Crystal record: TbMn2Ir2B4 (P42)

The starting structure is that of LaOs2Ir2B4 (P42), with La replaced by Tb, and Os replaced by Mn.

Method
VASP relaxed the atoms and the lattice in PBE, with PBE PAW potentials (B, Mn_pv, Tb_3, Ir), a 520 eV cutoff, Gaussian smearing of 0.1 eV and 4×4×7 k-points along the computed cell's own vectors. The spins are collinear and spin–orbit coupling is left out, so no moment has an orbital part. An atom's moment is the part within a sphere round it, so the atoms' moments needn't add up to the cell's. In a test, such moments on V to Ni lay typically 0.2 to 0.4 μB from measured ordered moments. In a test, a search of spin orders like the one below ended with antiparallel spins for three in four known antiferromagnets, and with parallel ones for seven in eight ferromagnets.

Computing times, on virtual CPUs of a shared server
Method | k-points | Work | Runs | Total CPU time
PBE (VASP) | 4×4×7 | 1 cell of 18 atoms, relaxed | 5 | 3.1 h
A total includes any relaxation, mostly from another method's geometry, and further runs for band edges, spin states, other properties or references, whose cells and meshes can differ.

The 4f electrons of Tb are frozen in the core, as in Tb³⁺, so no computed moment includes theirs. By Hund's rules the free ion has 9 μB, from spin and orbit together, and a crystal's field can lower that. The PBE formation energy is against the pure elements, each relaxed by the same method, and has no fitted corrections. In a test on known compounds, such values lay typically 0.05 eV per atom from measured enthalpies, and over 0.18 in one case of ten. It doesn't show whether the crystal is stable against other compounds.

Structure
The crystal is tetragonal (P42). Its 18-atom cell in extended XYZ format, in Å:
18
Lattice="7.3021 0 0 0 7.3021 0 0 0 3.9418" pbc="T T T"
B 1.171 5.996 1.493
B 6.131 1.306 1.493
B 5.996 6.131 3.464
B 1.306 1.171 3.464
B 2.364 5.344 2.57
B 4.938 1.958 2.57
B 5.344 4.938 0.599
B 1.958 2.364 0.599
Mn 6.445 0.857 3.467
Mn 0.857 6.445 3.467
Mn 0.857 0.857 1.496
Mn 6.445 6.445 1.496
Tb 3.651 0 0.59
Tb 0 3.651 2.561
Ir 4.882 2.858 0.551
Ir 2.42 4.444 0.551
Ir 2.858 2.42 2.521
Ir 4.444 4.882 2.521

Spin moments in μB, without the 4f electrons of Tb, in the same order of atoms:
PBE: −0.04 −0.04 −0.04 −0.04 −0.01 −0.01 −0.01 −0.01 0.77 0.77 0.77 0.77 0.00 0.00 −0.01 −0.01 −0.01 −0.01

Results
Property | Method and value
Net spin moment of the 18-atom cell, without the 4f electrons of Tb | PBE gives 2.87 μB
Formation energy | PBE gives −0.538 eV/atom
Volume | PBE gives 11.68 Å³ per atom

In PBE the state given has parallel spins, and no gap or one of under 0.1 eV. Its spins started with sizes of 4 μB on Mn. The crystal was first relaxed from a start with parallel spins, and two other patterns of signs were then tried at that geometry. The first state is the one given. The nearest other had antiparallel spins that cancel, and lay 31 meV per atom of Mn above it. An order that wasn't tried may lie lower. The relaxation kept the symmetry of the atoms and their starting spins. Any distortions of under 0.02 Å were then averaged out.